Relaxed structures: Hf3SnSe2S6

Biaxial strain was applied to a sheet of Hf3SnSe2S6 in its plane. Positive strain is tensile. Only the atoms relaxed in the strained cells.

A sheet of Hf3SnSe2S6, relaxed in PBEsol (Quantum ESPRESSO):
12
Lattice="-7.3127 0.0225 0 3.6208 -6.3534 0 0 0 16.2773" pbc="T T F"
Se -1.828 -1.055 6.496
S -3.669 -4.223 6.719
S -0.029 -4.186 6.698
S -5.53 -1.056 6.698
Hf -1.846 -3.165 8.139
Hf 1.81 -3.177 8.139
Sn -3.656 0.011 8.139
Hf 0 0 8.139
S 1.838 -5.275 9.579
S -3.663 -2.145 9.579
S -0.023 -2.108 9.558
Se -1.864 -5.276 9.781

A sheet of Hf3SnSe2S6, relaxed in r2SCAN+rVV10 (our DFT code):
12
Lattice="-7.3456 0.0065 0 3.623 -6.39 0 0 0 16.2773" pbc="T T F"
Se -1.855 -1.057 6.51
S -3.691 -4.263 6.733
S -0.036 -4.23 6.706
S -5.543 -1.071 6.706
Hf -1.861 -3.192 8.139
Hf 1.812 -3.195 8.139
Sn -3.673 0.003 8.139
Hf 0 0 8.139
S -0.031 -2.12 9.544
S 1.82 -5.313 9.572
S -3.687 -2.153 9.572
Se -1.868 -5.327 9.768

A sheet of Hf3SnSe2S6, +0.75% biaxial strain in its plane, relaxed in PBEsol (Quantum ESPRESSO):
12
Lattice="-7.3671 0.0226 0 3.6476 -6.4008 0 0 0 16.2773" pbc="T T F"
Se -1.843 -1.062 6.508
S -3.696 -4.255 6.731
S -0.03 -4.217 6.711
S -5.572 -1.064 6.711
Hf -1.86 -3.189 8.139
Hf 1.824 -3.2 8.139
Sn -3.684 0.011 8.139
Hf 0 0 8.139
S -0.024 -2.123 9.546
S 1.852 -5.314 9.566
S -3.69 -2.162 9.566
Se -1.876 -5.316 9.769

A sheet of Hf3SnSe2S6, +0.75% biaxial strain in its plane, relaxed in PBE (our DFT code):
12
Lattice="-7.4616 0.0176 0 3.6899 -6.4854 0 0 0 16.2773" pbc="T T F"
Se -1.868 -1.078 6.501
S -3.744 -4.317 6.732
S -0.033 -4.268 6.711
S -5.65 -1.086 6.711
Hf -1.886 -3.234 8.139
Hf 1.845 -3.243 8.139
Sn -3.731 0.009 8.139
Hf 0 0 8.139
S -0.028 -2.151 9.546
S 1.878 -5.382 9.567
S -3.739 -2.2 9.567
Se -1.904 -5.39 9.776

A sheet of Hf3SnSe2S6, +0.75% biaxial strain in its plane, relaxed in r2SCAN+rVV10 (our DFT code):
12
Lattice="-7.3991 0.0057 0 3.6487 -6.4368 0 0 0 16.2773" pbc="T T F"
Se -1.87 -1.064 6.521
S -3.718 -4.296 6.745
S -0.037 -4.261 6.718
S -5.584 -1.08 6.718
Hf -1.875 -3.216 8.139
Hf 1.824 -3.218 8.139
Sn -3.7 0.003 8.139
Hf 0 0 8.139
S -0.033 -2.135 9.532
S 1.834 -5.351 9.559
S -3.714 -2.17 9.559
Se -1.88 -5.367 9.756

A sheet of Hf3SnSe2S6, +1.5% biaxial strain in its plane, relaxed in PBEsol (Quantum ESPRESSO):
12
Lattice="-7.422 0.0227 0 3.6748 -6.4484 0 0 0 16.2773" pbc="T T F"
Se -1.859 -1.069 6.52
S -3.723 -4.287 6.744
S -0.03 -4.247 6.725
S -5.614 -1.073 6.725
Hf -1.874 -3.213 8.139
Hf 1.837 -3.224 8.139
Sn -3.711 0.011 8.139
Hf 0 0 8.139
S -0.025 -2.138 9.533
S 1.867 -5.353 9.552
S -3.717 -2.179 9.552
Se -1.889 -5.357 9.757

A sheet of Hf3SnSe2S6, +1.5% biaxial strain in its plane, relaxed in PBE (our DFT code):
12
Lattice="-7.5172 0.0178 0 3.7174 -6.5337 0 0 0 16.2773" pbc="T T F"
Se -1.884 -1.084 6.512
S -3.771 -4.35 6.745
S -0.033 -4.298 6.724
S -5.693 -1.094 6.724
Hf -1.9 -3.258 8.139
Hf 1.859 -3.267 8.139
Sn -3.759 0.009 8.139
Hf 0 0 8.139
S -0.029 -2.166 9.533
S 1.893 -5.422 9.553
S -3.766 -2.218 9.553
Se -1.916 -5.432 9.765

A sheet of Hf3SnSe2S6, +1.5% biaxial strain in its plane, relaxed in r2SCAN+rVV10 (our DFT code):
12
Lattice="-7.4541 0.0058 0 3.6759 -6.4848 0 0 0 16.2773" pbc="T T F"
Se -1.886 -1.07 6.532
S -0.037 -4.291 6.731
S -5.627 -1.088 6.731
S -3.744 -4.328 6.757
Hf -1.889 -3.239 8.139
Hf 1.838 -3.242 8.139
Sn -3.727 0.003 8.139
Hf 0 0 8.139
S 1.848 -5.391 9.546
S -3.741 -2.188 9.546
S -0.034 -2.151 9.52
Se -1.892 -5.408 9.745

A sheet of Hf3SnSe2S6, +3% biaxial strain in its plane, relaxed in PBEsol (Quantum ESPRESSO):
12
Lattice="-7.5317 0.0231 0 3.7291 -6.5437 0 0 0 16.2773" pbc="T T F"
Se -1.889 -1.083 6.544
S -3.776 -4.352 6.771
S -0.031 -4.307 6.753
S -5.699 -1.089 6.753
Hf -1.901 -3.26 8.139
Hf 1.865 -3.272 8.139
Sn -3.766 0.012 8.139
Hf 0 0 8.139
S 1.897 -5.431 9.525
S -3.772 -2.213 9.525
S -0.027 -2.169 9.507
Se -1.913 -5.438 9.733

A sheet of Hf3SnSe2S6, +3% biaxial strain in its plane, relaxed in PBE (our DFT code):
12
Lattice="-7.6283 0.018 0 3.7723 -6.6303 0 0 0 16.2773" pbc="T T F"
Se -1.918 -1.096 6.536
S -3.824 -4.416 6.772
S -0.034 -4.36 6.751
S -5.779 -1.112 6.751
Hf -1.928 -3.306 8.139
Hf 1.886 -3.315 8.139
Sn -3.814 0.009 8.139
Hf 0 0 8.139
S 1.923 -5.501 9.526
S -3.822 -2.253 9.526
S -0.032 -2.196 9.505
Se -1.938 -5.516 9.741

A sheet of Hf3SnSe2S6, +3% biaxial strain in its plane, relaxed in r2SCAN+rVV10 (our DFT code):
12
Lattice="-7.5643 0.0059 0 3.7302 -6.5806 0 0 0 16.2773" pbc="T T F"
Se -1.918 -1.084 6.556
S -3.798 -4.393 6.783
S -0.038 -4.352 6.758
S -5.712 -1.105 6.758
Hf -1.917 -3.287 8.139
Hf 1.865 -3.29 8.139
Sn -3.782 0.003 8.139
Hf 0 0 8.139
S 1.878 -5.47 9.52
S -3.796 -2.222 9.52
S -0.036 -2.182 9.494
Se -1.916 -5.491 9.722
